Relaxed structures: Cu4ZnAl

In Cu4ZnAl, one Zn atom in 6 was replaced by Ga or Cd. All runs used one cell of 36 atoms, in which the atoms and the lattice relaxed.

Cu4ZnAl (C2/m), relaxed in r2SCAN:
{"group": "C2/m", "cell": {"a": 8.288, "b": 3.474, "c": 5.365, "beta": 108.33}, "sites": [["Al", "2c", 0, 0, 0.5], ["Cu", "4i", 0.1661, 0.5, 0.8336], ["Cu", "4i", 0.1686, 0.5, 0.3341], ["Zn", "2a", 0, 0, 0]]}

Cu4ZnAl (C2/m), relaxed in r2SCAN+rVV10:
{"group": "C2/m", "cell": {"a": 8.26, "b": 3.464, "c": 5.342, "beta": 108.39}, "sites": [["Al", "2c", 0, 0, 0.5], ["Cu", "4i", 0.1663, 0.5, 0.8339], ["Cu", "4i", 0.1686, 0.5, 0.3339], ["Zn", "2a", 0, 0, 0]]}

Cu4ZnAl (C2/m), relaxed in HSE06:
{"group": "C2/m", "cell": {"a": 8.389, "b": 3.506, "c": 5.457, "beta": 108.39}, "sites": [["Al", "2c", 0, 0, 0.5], ["Cu", "4i", 0.1657, 0.5, 0.8324], ["Cu", "4i", 0.1686, 0.5, 0.3348], ["Zn", "2a", 0, 0, 0]]}

Ga substituting for Zn in Cu4ZnAl (C2/m), 1 in 6, relaxed in r2SCAN:
{"group": "C2/m", "cell": {"a": 11.37, "b": 10.33, "c": 8.331, "beta": 115.66}, "sites": [["Al", "4i", 0.2475, 0.5, 0.7473], ["Al", "8j", 0.2499, 0.3333, 0.2497], ["Cu", "4i", 0.0833, 0, 0.7494], ["Cu", "4i", 0.0834, 0.5, 0.2496], ["Cu", "4i", 0.1664, 0.5, 0.9976], ["Cu", "4i", 0.1679, 0, 0.4999], ["Cu", "8j", 0.0829, 0.3328, 0.7491], ["Cu", "8j", 0.0837, 0.1665, 0.2494], ["Cu", "8j", 0.1669, 0.333, 0.498], ["Cu", "8j", 0.1676, 0.1667, 0.9991], ["Ga", "2a", 0, 0, 0], ["Zn", "2d", 0, 0.5, 0.5], ["Zn", "4g", 0, 0.3343, 0], ["Zn", "4h", 0, 0.1663, 0.5]]}

Ga substituting for Zn in Cu4ZnAl (C2/m), 1 in 6, relaxed in PBEsol:
{"group": "C2/m", "cell": {"a": 11.304, "b": 10.376, "c": 8.267, "beta": 115.55}, "sites": [["Al", "4i", 0.2471, 0.5, 0.7471], ["Al", "8j", 0.2498, 0.3333, 0.2496], ["Cu", "4i", 0.0832, 0, 0.7496], ["Cu", "4i", 0.0832, 0.5, 0.2498], ["Cu", "4i", 0.1663, 0.5, 0.9979], ["Cu", "4i", 0.1679, 0, 0.5001], ["Cu", "8j", 0.0827, 0.3326, 0.7495], ["Cu", "8j", 0.0838, 0.1664, 0.25], ["Cu", "8j", 0.1667, 0.3329, 0.4983], ["Cu", "8j", 0.1674, 0.1666, 0.9994], ["Ga", "2a", 0, 0, 0], ["Zn", "2d", 0, 0.5, 0.5], ["Zn", "4g", 0, 0.3341, 0], ["Zn", "4h", 0, 0.1662, 0.5]]}

Ga substituting for Zn in Cu4ZnAl (C2/m), 1 in 6, relaxed in r2SCAN+rVV10:
{"group": "C2/m", "cell": {"a": 11.32, "b": 10.312, "c": 8.29, "beta": 115.63}, "sites": [["Al", "4i", 0.2475, 0.5, 0.7474], ["Al", "8j", 0.2499, 0.3334, 0.2497], ["Cu", "4i", 0.0832, 0, 0.7494], ["Cu", "4i", 0.0833, 0.5, 0.2497], ["Cu", "4i", 0.1664, 0.5, 0.9976], ["Cu", "4i", 0.1678, 0, 0.4999], ["Cu", "8j", 0.0827, 0.3328, 0.7492], ["Cu", "8j", 0.0836, 0.1665, 0.2496], ["Cu", "8j", 0.1669, 0.333, 0.4981], ["Cu", "8j", 0.1675, 0.1667, 0.9991], ["Ga", "2a", 0, 0, 0], ["Zn", "2d", 0, 0.5, 0.5], ["Zn", "4g", 0, 0.3343, 0], ["Zn", "4h", 0, 0.1662, 0.5]]}

Ga substituting for Zn in Cu4ZnAl (C2/m), 1 in 6, relaxed in HSE06:
{"group": "C2/m", "cell": {"a": 11.554, "b": 10.347, "c": 8.489, "beta": 115.64}, "sites": [["Al", "4i", 0.2477, 0.5, 0.7473], ["Al", "8j", 0.2499, 0.3332, 0.2495], ["Cu", "4i", 0.0839, 0.5, 0.2494], ["Cu", "4i", 0.084, 0, 0.7499], ["Cu", "4i", 0.1665, 0.5, 0.9975], ["Cu", "4i", 0.1685, 0, 0.5005], ["Cu", "8j", 0.0835, 0.3327, 0.7488], ["Cu", "8j", 0.0839, 0.1659, 0.2487], ["Cu", "8j", 0.1672, 0.3328, 0.4979], ["Cu", "8j", 0.1681, 0.1665, 0.9992], ["Ga", "2a", 0, 0, 0], ["Zn", "2d", 0, 0.5, 0.5], ["Zn", "4g", 0, 0.3341, 0], ["Zn", "4h", 0, 0.1661, 0.5]]}

Cd substituting for Zn in Cu4ZnAl (C2/m), 1 in 6, relaxed in r2SCAN:
{"group": "C2/m", "cell": {"a": 11.376, "b": 10.462, "c": 8.317, "beta": 115.59}, "sites": [["Al", "4i", 0.2456, 0.5, 0.7466], ["Al", "8j", 0.2496, 0.1658, 0.7481], ["Cd", "2a", 0, 0, 0], ["Cu", "4i", 0.0826, 0.5, 0.2487], ["Cu", "4i", 0.0844, 0, 0.7443], ["Cu", "4i", 0.1662, 0, 0.4957], ["Cu", "4i", 0.1669, 0.5, 0.9983], ["Cu", "8j", 0.0825, 0.3335, 0.7485], ["Cu", "8j", 0.0864, 0.1714, 0.2568], ["Cu", "8j", 0.1676, 0.3346, 0.4995], ["Cu", "8j", 0.1711, 0.1693, 0.999], ["Zn", "2d", 0, 0.5, 0.5], ["Zn", "4g", 0, 0.3325, 0], ["Zn", "4h", 0, 0.1679, 0.5]]}

Cd substituting for Zn in Cu4ZnAl (C2/m), 1 in 6, relaxed in PBEsol:
{"group": "C2/m", "cell": {"a": 11.342, "b": 10.458, "c": 8.277, "beta": 115.65}, "sites": [["Al", "4i", 0.2461, 0.5, 0.7469], ["Al", "8j", 0.2495, 0.1658, 0.7484], ["Cd", "2a", 0, 0, 0], ["Cu", "4i", 0.0825, 0.5, 0.2488], ["Cu", "4i", 0.084, 0, 0.7442], ["Cu", "4i", 0.1659, 0, 0.4963], ["Cu", "4i", 0.1669, 0.5, 0.9992], ["Cu", "8j", 0.0827, 0.3338, 0.7494], ["Cu", "8j", 0.0861, 0.1713, 0.2566], ["Cu", "8j", 0.1672, 0.3347, 0.4996], ["Cu", "8j", 0.1706, 0.1693, 0.999], ["Zn", "2d", 0, 0.5, 0.5], ["Zn", "4g", 0, 0.3325, 0], ["Zn", "4h", 0, 0.1683, 0.5]]}

Cd substituting for Zn in Cu4ZnAl (C2/m), 1 in 6, relaxed in r2SCAN+rVV10:
{"group": "C2/m", "cell": {"a": 11.337, "b": 10.433, "c": 8.293, "beta": 115.69}, "sites": [["Al", "4i", 0.2459, 0.5, 0.7467], ["Al", "8j", 0.2495, 0.1657, 0.7484], ["Cd", "2a", 0, 0, 0], ["Cu", "4i", 0.0825, 0.5, 0.2487], ["Cu", "4i", 0.0839, 0, 0.744], ["Cu", "4i", 0.1659, 0, 0.4962], ["Cu", "4i", 0.167, 0.5, 0.9992], ["Cu", "8j", 0.0826, 0.3337, 0.7493], ["Cu", "8j", 0.0862, 0.1714, 0.2566], ["Cu", "8j", 0.1671, 0.3346, 0.4995], ["Cu", "8j", 0.1707, 0.1694, 0.999], ["Zn", "2d", 0, 0.5, 0.5], ["Zn", "4g", 0, 0.3325, 0], ["Zn", "4h", 0, 0.1683, 0.5]]}

Cd substituting for Zn in Cu4ZnAl (C2/m), 1 in 6, relaxed in HSE06:
{"group": "C2/m", "cell": {"a": 11.55, "b": 10.574, "c": 8.421, "beta": 115.41}, "sites": [["Al", "4i", 0.2461, 0.5, 0.7468], ["Al", "8j", 0.2495, 0.1659, 0.7481], ["Cd", "2a", 0, 0, 0], ["Cu", "4i", 0.0835, 0.5, 0.2487], ["Cu", "4i", 0.0853, 0, 0.7449], ["Cu", "4i", 0.1666, 0, 0.4961], ["Cu", "4i", 0.1671, 0.5, 0.998], ["Cu", "8j", 0.0831, 0.3335, 0.7484], ["Cu", "8j", 0.0869, 0.1713, 0.2564], ["Cu", "8j", 0.1681, 0.3346, 0.4997], ["Cu", "8j", 0.1712, 0.1692, 0.9992], ["Zn", "2d", 0, 0.5, 0.5], ["Zn", "4g", 0, 0.3327, 0], ["Zn", "4h", 0, 0.1678, 0.5]]}
